Relaxed structures: Ir2RhCu

In Ir2RhCu, every Ir atom was replaced by Zn or Ag. Each began in the structure of Ir2RhCu, and the atoms and the lattice relaxed within its symmetry.

Zn2RhCu (P4mm), unstable to distortion according to a learned potential, relaxed in PBEsol (our DFT code):
{"group": "P4mm", "cell": {"a": 3.057, "c": 5.526}, "sites": [["Cu", "1b", 0.5, 0.5, 0.2578], ["Rh", "1a", 0, 0, 0.9925], ["Zn", "1a", 0, 0, 0.4821], ["Zn", "1b", 0.5, 0.5, 0.753]]}

Zn2RhCu (P4mm), unstable to distortion according to a learned potential, relaxed in WC (GPAW):
{"group": "P4mm", "cell": {"a": 3.076, "c": 5.521}, "sites": [["Cu", "1b", 0.5, 0.5, 0.2583], ["Rh", "1a", 0, 0, 0.9915], ["Zn", "1a", 0, 0, 0.4823], ["Zn", "1b", 0.5, 0.5, 0.7532]]}

Zn2RhCu (P4mm), unstable to distortion according to a learned potential, relaxed in MS1 (VASP):
{"group": "P4mm", "cell": {"a": 3.051, "c": 5.568}, "sites": [["Cu", "1b", 0.5, 0.5, 0.2573], ["Rh", "1a", 0, 0, 0.9937], ["Zn", "1a", 0, 0, 0.4813], ["Zn", "1b", 0.5, 0.5, 0.753]]}

Zn2RhCu (P4mm), unstable to distortion according to a learned potential, relaxed in TPSS (VASP):
{"group": "P4mm", "cell": {"a": 3.071, "c": 5.576}, "sites": [["Cu", "1b", 0.5, 0.5, 0.2571], ["Rh", "1a", 0, 0, 0.9928], ["Zn", "1a", 0, 0, 0.4826], ["Zn", "1b", 0.5, 0.5, 0.7529]]}

Zn2RhCu (P4mm), unstable to distortion according to a learned potential, relaxed in optB88-vdW (SIESTA):
{"group": "P4mm", "cell": {"a": 3.096, "c": 5.554}, "sites": [["Cu", "1b", 0.5, 0.5, 0.2595], ["Rh", "1a", 0, 0, 0.9898], ["Zn", "1a", 0, 0, 0.4849], ["Zn", "1b", 0.5, 0.5, 0.7512]]}

Ag2RhCu (P4mm), spin-polarized, relaxed in PBEsol (our DFT code):
{"group": "P4mm", "cell": {"a": 2.761, "c": 7.626}, "sites": [["Ag", "1a", 0, 0, 0.4758], ["Ag", "1b", 0.5, 0.5, 0.7546], ["Cu", "1b", 0.5, 0.5, 0.2355], ["Rh", "1a", 0, 0, 0.0194]]}

Ag2RhCu (P4mm), spin-polarized, relaxed in WC (GPAW):
{"group": "P4mm", "cell": {"a": 2.77, "c": 7.666}, "sites": [["Ag", "1a", 0, 0, 0.4763], ["Ag", "1b", 0.5, 0.5, 0.7541], ["Cu", "1b", 0.5, 0.5, 0.2361], ["Rh", "1a", 0, 0, 0.0189]]}

Ag2RhCu (P4mm), spin-polarized, relaxed in MS1 (VASP):
{"group": "P4mm", "cell": {"a": 2.778, "c": 7.637}, "sites": [["Ag", "1a", 0, 0, 0.4745], ["Ag", "1b", 0.5, 0.5, 0.7546], ["Cu", "1b", 0.5, 0.5, 0.2356], ["Rh", "1a", 0, 0, 0.0207]]}

Ag2RhCu (P4mm), spin-polarized, relaxed in TPSS (VASP):
{"group": "P4mm", "cell": {"a": 2.786, "c": 7.669}, "sites": [["Ag", "1a", 0, 0, 0.4757], ["Ag", "1b", 0.5, 0.5, 0.7545], ["Cu", "1b", 0.5, 0.5, 0.2359], ["Rh", "1a", 0, 0, 0.0194]]}

Ag2RhCu (P4mm), spin-polarized, relaxed in optB88-vdW (SIESTA):
{"group": "P4mm", "cell": {"a": 2.807, "c": 7.764}, "sites": [["Ag", "1a", 0, 0, 0.4754], ["Ag", "1b", 0.5, 0.5, 0.7545], ["Cu", "1b", 0.5, 0.5, 0.2355], ["Rh", "1a", 0, 0, 0.02]]}

Ag2RhCu (P4mm), held on the lattice of Ir2RhCu, relaxed in r2SCAN (our DFT code):
{"group": "P4mm", "cell": {"a": 2.714, "c": 7.319}, "sites": [["Ag", "1a", 0, 0, 0.4754], ["Ag", "1b", 0.5, 0.5, 0.7523], ["Cu", "1b", 0.5, 0.5, 0.2379], ["Rh", "1a", 0, 0, 0.0198]]}

Ag2RhCu (P4mm), held on the lattice of Ir2RhCu, relaxed in PBEsol (our DFT code):
{"group": "P4mm", "cell": {"a": 2.702, "c": 7.294}, "sites": [["Ag", "1a", 0, 0, 0.4762], ["Ag", "1b", 0.5, 0.5, 0.7521], ["Cu", "1b", 0.5, 0.5, 0.2384], ["Rh", "1a", 0, 0, 0.0187]]}

Ag2RhCu (P4mm), held on the lattice of Ir2RhCu, relaxed in WC (GPAW):
{"group": "P4mm", "cell": {"a": 2.71, "c": 7.331}, "sites": [["Ag", "1a", 0, 0, 0.4767], ["Ag", "1b", 0.5, 0.5, 0.7516], ["Cu", "1b", 0.5, 0.5, 0.2389], ["Rh", "1a", 0, 0, 0.0182]]}

Ag2RhCu (P4mm), held on the lattice of Ir2RhCu, relaxed in MS1 (VASP):
{"group": "P4mm", "cell": {"a": 2.692, "c": 7.291}, "sites": [["Ag", "1a", 0, 0, 0.4757], ["Ag", "1b", 0.5, 0.5, 0.7525], ["Cu", "1b", 0.5, 0.5, 0.2376], ["Rh", "1a", 0, 0, 0.0196]]}

Ag2RhCu (P4mm), held on the lattice of Ir2RhCu, relaxed in TPSS (VASP):
{"group": "P4mm", "cell": {"a": 2.722, "c": 7.331}, "sites": [["Ag", "1a", 0, 0, 0.4762], ["Ag", "1b", 0.5, 0.5, 0.752], ["Cu", "1b", 0.5, 0.5, 0.2386], ["Rh", "1a", 0, 0, 0.0187]]}

Ag2RhCu (P4mm), held on the lattice of Ir2RhCu, relaxed in optB88-vdW (SIESTA):
{"group": "P4mm", "cell": {"a": 2.745, "c": 7.388}, "sites": [["Ag", "1a", 0, 0, 0.476], ["Ag", "1b", 0.5, 0.5, 0.7523], ["Cu", "1b", 0.5, 0.5, 0.2378], ["Rh", "1a", 0, 0, 0.0193]]}
